Orthorhombic Al2NbC3 from first principles

Al2NbC3 was derived from Ta2NbC3 (Immm; itself made from TaC by substitution) by replacing Ta by Al.

Method
The geometry is from PBE (VASP, 520 eV cutoff) under symmetry constraints. Values from the machine-learned potential PET-OMAD-S follow a separate relaxation.

Computing times, on virtual CPUs of a shared server
Method | k-points | One run
PBE (VASP) | 12×12×12 | 2.4 min on 1 CPU
PET-OMAD-S | n/a | under 1 s on 1 CPU
One run is the wall time to compute the 6-atom cell from scratch, at fixed geometry with those k-points, plus any analysis of its bands, orbitals and charges, which differs between methods.

The density of states is a broadened average over interpolated bands, and can be 20% or more from the value at the Fermi level itself. The formation energy's elemental references include diamond-cubic C.

Properties
Property | Method and value
Formation energy (eV/atom) | PBE gives 0.139, PET-OMAD-S gives 0.120
Volume per atom (Å³) | PBE gives 10.36, PET-OMAD-S gives 10.14
Bulk modulus (GPa) | PET-OMAD-S gives 219
Density of states at E_F (states/eV per atom) | PBE gives 0.46

It has no band gap in PBE.

Stability
At 0 K, PET-OMAD-S finds no imaginary vibration in a supercell of 48 atoms. In PBE it is unstable against its elements.

Structure
The crystal is orthorhombic (Immm). Its primitive cell in extended XYZ format, in Å:
6
Lattice="-3.0932 0 0 0 4.445 0 1.5466 -2.2225 -4.5209" pbc="T T T"
C 0 2.223 -2.987
C -1.547 0 -1.534
C 0 2.223 0
Nb 0 0 0
Al -1.547 2.223 -1.491
Al 0 0 -3.029